Relaxed structures: KLaHfTiO6

Biaxial strain was applied to KLaHfTiO6 in the (100) plane. Positive strain is tensile. Indices refer to the conventional cell of the ordered crystal (Pmm2). On the tetragonal axes of the simpler crystal in which Hf and Ti aren't told apart, (100) is of the type {100}. The atoms and the rest of the lattice relaxed, so that the only stress is the imposed one.

KLaHfTiO6 (Pmm2), relaxed in PBEsol (VASP):
{"group": "Pmm2", "cell": {"a": 3.987, "b": 15.937, "c": 4.032}, "sites": [["Hf", "2g", 0, 0.3725, 0.9292], ["K", "1c", 0.5, 0, 0.4113], ["K", "1d", 0.5, 0.5, 0.4303], ["La", "2h", 0.5, 0.238, 0.388], ["O", "1a", 0, 0, 0.9348], ["O", "1b", 0, 0.5, 0.9349], ["O", "2g", 0, 0.131, 0.442], ["O", "2g", 0, 0.2394, 0.9643], ["O", "2g", 0, 0.3541, 0.4345], ["O", "2h", 0.5, 0.1311, 0.9298], ["O", "2h", 0.5, 0.3524, 0.9388], ["Ti", "2g", 0, 0.1188, 0.8977]]}

KLaHfTiO6 (Pmm2), -1.2% biaxial strain in the (100) plane, relaxed in PBEsol (VASP):
{"group": "Pmm2", "cell": {"a": 4.015, "b": 15.745, "c": 3.984}, "sites": [["Hf", "2g", 0, 0.3723, 0.9304], ["K", "1c", 0.5, 0, 0.414], ["K", "1d", 0.5, 0.5, 0.4319], ["La", "2h", 0.5, 0.2379, 0.3983], ["O", "1a", 0, 0, 0.939], ["O", "1b", 0, 0.5, 0.936], ["O", "2g", 0, 0.1303, 0.4371], ["O", "2g", 0, 0.2394, 0.9578], ["O", "2g", 0, 0.3527, 0.434], ["O", "2h", 0.5, 0.1314, 0.9252], ["O", "2h", 0.5, 0.3534, 0.9353], ["Ti", "2g", 0, 0.1189, 0.9013]]}

KLaHfTiO6 (Pmm2), +1.2% biaxial strain in the (100) plane, relaxed in PBEsol (VASP):
{"group": "Pmm2", "cell": {"a": 3.961, "b": 16.128, "c": 4.081}, "sites": [["Hf", "2g", 0, 0.3729, 0.927], ["K", "1c", 0.5, 0, 0.4082], ["K", "1d", 0.5, 0.5, 0.4273], ["La", "2h", 0.5, 0.2383, 0.3771], ["O", "1a", 0, 0, 0.9301], ["O", "1b", 0, 0.5, 0.9329], ["O", "2g", 0, 0.1316, 0.4477], ["O", "2g", 0, 0.2394, 0.97], ["O", "2g", 0, 0.3555, 0.4349], ["O", "2h", 0.5, 0.1305, 0.9362], ["O", "2h", 0.5, 0.3517, 0.9433], ["Ti", "2g", 0, 0.1186, 0.8945]]}

KLaHfTiO6 (Pmm2), +2.4% biaxial strain in the (100) plane, relaxed in PBEsol (VASP):
{"group": "Pmm2", "cell": {"a": 3.935, "b": 16.319, "c": 4.129}, "sites": [["Hf", "2g", 0, 0.3734, 0.9239], ["K", "1c", 0.5, 0, 0.4046], ["K", "1d", 0.5, 0.5, 0.4231], ["La", "2h", 0.5, 0.2386, 0.366], ["O", "1a", 0, 0, 0.9247], ["O", "1b", 0, 0.5, 0.9304], ["O", "2g", 0, 0.1323, 0.4535], ["O", "2g", 0, 0.2395, 0.9744], ["O", "2g", 0, 0.3566, 0.436], ["O", "2h", 0.5, 0.1299, 0.9434], ["O", "2h", 0.5, 0.3516, 0.95], ["Ti", "2g", 0, 0.1183, 0.8914]]}

KLaHfTiO6 (Pmm2), +2.4% biaxial strain in the (100) plane, other dimensions held, relaxed in PBEsol (VASP):
{"group": "Pmm2", "cell": {"a": 3.987, "b": 16.319, "c": 4.129}, "sites": [["Hf", "2g", 0, 0.3731, 0.9256], ["K", "1c", 0.5, 0, 0.4036], ["K", "1d", 0.5, 0.5, 0.4244], ["La", "2h", 0.5, 0.2387, 0.3624], ["O", "1a", 0, 0, 0.9251], ["O", "1b", 0, 0.5, 0.9317], ["O", "2g", 0, 0.1322, 0.4535], ["O", "2g", 0, 0.2395, 0.9759], ["O", "2g", 0, 0.3559, 0.4376], ["O", "2h", 0.5, 0.1306, 0.9404], ["O", "2h", 0.5, 0.353, 0.9519], ["Ti", "2g", 0, 0.1186, 0.8903]]}
